Relaxed structures: Hf14ReTe10

A second Re atom was put on Hf sites at different distances from the first, in Re-doped Hf3Te2. All runs used one cell of 25 atoms, in which the atoms and the lattice relaxed.

Hf14ReTe10 (I4/m), relaxed in r2SCAN+rVV10:
{"group": "I4/m", "cell": {"a": 8.195, "c": 18.147}, "sites": [["Hf", "4e", 0, 0, 0.4039], ["Hf", "8h", 0.087, 0.2922, 0.5], ["Hf", "16i", 0.0978, 0.2916, 0.088], ["Re", "2a", 0, 0, 0], ["Te", "4e", 0, 0, 0.1642], ["Te", "16i", 0.0989, 0.3028, 0.3348]]}

Hf14ReTe10 (I4/m), relaxed in rVV10:
{"group": "I4/m", "cell": {"a": 8.277, "c": 18.415}, "sites": [["Hf", "4e", 0, 0, 0.405], ["Hf", "8h", 0.0874, 0.2929, 0.5], ["Hf", "16i", 0.0976, 0.2908, 0.087], ["Re", "2a", 0, 0, 0], ["Te", "4e", 0, 0, 0.1662], ["Te", "16i", 0.0985, 0.3027, 0.3342]]}

Hf13Re2Te10 (P1), close pair, relaxed in r2SCAN+rVV10:
25
Lattice="-7.3344 3.6827 0.0826 -3.6238 -7.2784 -0.0239 -1.9255 5.5455 9.1499" pbc="T T T"
Re -3.679 -7.214 0.021
Hf -5.425 -5.461 1.603
Hf -1.809 -1.727 1.591
Hf -5.603 1.933 1.598
Hf -9.196 -1.811 1.662
Hf -5.475 -1.802 1.724
Te -7.302 -3.623 2.996
Te -3.614 -3.615 3.002
Te -7.348 0.033 3.034
Te -3.683 0.059 2.985
Te -7.357 3.703 3.1
Te -5.499 1.887 6.128
Te -5.448 5.457 6.135
Te -5.461 -1.786 6.175
Te -9.258 1.803 6.173
Te -9.158 5.605 6.203
Hf -7.409 3.707 7.37
Hf -7.314 0.037 7.514
Hf -3.622 3.74 7.519
Hf -11.067 3.695 7.559
Re -7.68 7.59 8.118
Hf -9.171 1.9 9.139
Hf -5.547 2.011 9.133
Hf -5.729 5.608 9.111
Hf -9.224 5.482 9.184

Hf13Re2Te10 (P1), close pair, relaxed in rVV10:
25
Lattice="-7.4019 3.7122 0.0804 -3.6616 -7.3455 -0.0236 -1.9378 5.5919 9.287" pbc="T T T"
Re -3.712 -7.286 0.022
Hf -5.473 -5.522 1.607
Hf -1.82 -1.743 1.603
Hf -5.656 1.947 1.612
Hf -9.281 -1.842 1.671
Hf -5.527 -1.824 1.727
Te -3.721 0.056 3.046
Te -7.365 -3.667 3.056
Te -3.647 -3.651 3.06
Te -7.417 0.023 3.095
Te -7.422 3.728 3.186
Te -5.514 -1.804 6.21
Te -5.547 1.908 6.209
Te -5.506 5.513 6.213
Te -9.338 1.816 6.252
Te -9.242 5.652 6.283
Hf -7.477 3.742 7.51
Hf -7.374 0.031 7.646
Hf -3.653 3.786 7.647
Hf -11.177 3.712 7.69
Re -7.744 7.647 8.207
Hf -5.771 5.654 9.25
Hf -9.257 1.909 9.279
Hf -5.594 2.021 9.271
Hf -9.316 5.532 9.324

Hf13Re2Te10 (C2/m), middle pair, relaxed in r2SCAN+rVV10:
{"group": "C2/m", "cell": {"a": 11.499, "b": 18.05, "c": 8.11, "beta": 134.82}, "sites": [["Hf", "2a", 0, 0, 0], ["Hf", "4g", 0, 0.4155, 0], ["Hf", "4i", 0.1811, 0, 0.5716], ["Hf", "8j", 0.1105, 0.0905, 0.814], ["Hf", "8j", 0.1918, 0.4133, 0.5999], ["Re", "4i", 0.097, 0.5, 0.8008], ["Te", "4g", 0, 0.1665, 0], ["Te", "8j", 0.0953, 0.3351, 0.7979], ["Te", "8j", 0.1984, 0.1648, 0.5954]]}

Hf13Re2Te10 (C2/m), middle pair, relaxed in rVV10:
{"group": "C2/m", "cell": {"a": 11.615, "b": 18.354, "c": 8.194, "beta": 134.84}, "sites": [["Hf", "2d", 0, 0.5, 0.5], ["Hf", "4h", 0, 0.0836, 0.5], ["Hf", "4i", 0.1829, 0.5, 0.0734], ["Hf", "8j", 0.1115, 0.4108, 0.3147], ["Hf", "8j", 0.1904, 0.0857, 0.0988], ["Re", "4i", 0.0974, 0, 0.3014], ["Te", "4h", 0, 0.3335, 0.5], ["Te", "8j", 0.0956, 0.1666, 0.2986], ["Te", "8j", 0.1978, 0.3349, 0.0941]]}

Hf13Re2Te10 (I4), far pair, relaxed in r2SCAN+rVV10:
{"group": "I4", "cell": {"a": 8.159, "c": 18.148}, "sites": [["Hf", "2a", 0, 0, 0.5996], ["Hf", "8c", 0.0882, 0.2811, 0.4993], ["Hf", "8c", 0.0959, 0.2932, 0.0861], ["Hf", "8c", 0.0966, 0.2925, 0.9092], ["Re", "2a", 0, 0, 0.4298], ["Re", "2a", 0, 0, 0.9967], ["Te", "2a", 0, 0, 0.1615], ["Te", "2a", 0, 0, 0.832], ["Te", "8c", 0.0985, 0.2977, 0.3357], ["Te", "8c", 0.1002, 0.3044, 0.6648]]}

Hf13Re2Te10 (I4), far pair, relaxed in rVV10:
{"group": "I4", "cell": {"a": 8.235, "c": 18.424}, "sites": [["Hf", "2a", 0, 0, 0.5974], ["Hf", "8c", 0.0889, 0.2838, 0.4993], ["Hf", "8c", 0.0959, 0.2924, 0.0854], ["Hf", "8c", 0.0962, 0.2919, 0.9104], ["Re", "2a", 0, 0, 0.429], ["Re", "2a", 0, 0, 0.9971], ["Te", "2a", 0, 0, 0.1641], ["Te", "2a", 0, 0, 0.8306], ["Te", "8c", 0.0974, 0.2965, 0.335], ["Te", "8c", 0.0997, 0.304, 0.6654]]}
